Orthorhombic Pd5PtGeSi2 from first principles

Pd5PtGeSi2 was derived from Pd5NiGeSi2 (Amm2; itself made from Pd2Si by substitution) by replacing Ni by Pt.

Method
GPAW relaxed the cell in PBE, with GPAW's PBE PAW data sets, plane waves to 650 eV, Gaussian smearing of 0.1 eV. A copy was also relaxed with the machine-learned potential PET-OMat-S, r2SCAN (VASP) and BLYP (VASP).

Computing times, on virtual CPUs of a shared server
Method | k-points | One run
PBE (GPAW) | 10×6×6 | 2.4 min on 8 CPUs
BLYP (VASP) | 10×6×6 | not given
r2SCAN (VASP) | 10×6×6 | not given
PET-OMat-S | n/a | under 1 s on 1 CPU
One run is the wall time to compute the 9-atom cell from scratch, at fixed geometry with those k-points, plus any analysis of its bands, orbitals and charges, which differs between methods.

The density of states is a broadened average over interpolated bands, and can be 20% or more from the value at the Fermi level itself.

Structure
The crystal is orthorhombic (Amm2). Its primitive cell in POSCAR format:
Pd5PtGeSi2
1.0
3.619 0 0
0 5.6115 3.3186
0 -5.6115 3.3186
Si Pt Ge Pd
2 1 1 5
Direct
0 0.6703 0.3384
0 0.3384 0.6703
0 0.2784 0.2784
0.5 0.0062 0.0062
0 0.0016 0.7301
0 0.7301 0.0016
0.5 0.609 0.609
0.5 0.9772 0.3888
0.5 0.3888 0.9772

Stability
At 0 K, PET-OMat-S finds no imaginary vibration in a supercell of 72 atoms.

Properties
Property | PBE | PET-OMat-S | r2SCAN | BLYP
Formation energy (eV/atom) | −0.607 | −0.622 | n/a | −0.471
Volume per atom (Å³) | 14.98 | 14.96 | 14.68 | 16.19
Bulk modulus (GPa) | n/a | 160 | n/a | n/a
Density of states at E_F (states/eV per atom) | 0.20 | n/a | 0.19 | 0.23

It has no band gap in PBE.